Relaxed structures: CdHgSeTe

The amount of Cl in CdHgSeTe was varied, by putting it in place of one Te atom in cells of 32 and 16 atoms. In each cell the atoms and the lattice relaxed.

Cl substituting for Te in CdHgSeTe (Pmm2), 12.5% Cl, relaxed in PBE (VASP):
{"group": "Fmm2", "cell": {"a": 18.195, "b": 18.241, "c": 13.003}, "sites": [["Cd", "8c", 0, 0.1208, 0.6396], ["Cd", "8c", 0, 0.1271, 0.1288], ["Cd", "16e", 0.2482, 0.1276, 0.6334], ["Cl", "4a", 0, 0, 0.5285], ["Hg", "8d", 0.1277, 0, 0.8733], ["Hg", "8d", 0.1433, 0, 0.3418], ["Hg", "16e", 0.1236, 0.2478, 0.8689], ["Se", "16e", 0.1246, 0.128, 0.245], ["Se", "16e", 0.1251, 0.1233, 0.7504], ["Te", "4a", 0, 0, 0.0011], ["Te", "8b", 0.25, 0.25, 0.4988], ["Te", "8c", 0, 0.2439, 0.503], ["Te", "8d", 0.2457, 0, 0.5044]]}

Cl substituting for Te in CdHgSeTe (Pmm2), 25% Cl, relaxed in PBE (VASP):
16
Lattice="-4.5278 -4.5839 6.5528 4.5278 -4.5839 -6.5528 4.5278 -4.5839 6.5528" pbc="T T T"
Cd 4.528 -4.606 -6.469
Cl 4.528 -6.876 -1.29
Cd 4.528 -9.096 0.146
Cd 4.528 -4.656 0.146
Cd 0 -4.562 0.084
Se 2.243 -9.084 1.607
Se 6.813 -9.084 1.607
Se 2.243 -4.667 1.607
Hg -2.229 -6.876 3.253
Hg 2.229 -6.876 3.253
Te 4.528 -6.876 4.944
Te 4.528 -11.46 4.961
Te 0 -6.876 5.036
Se 2.285 -9.251 8.16
Hg -1.938 -6.876 9.412
Hg 1.938 -6.876 9.412
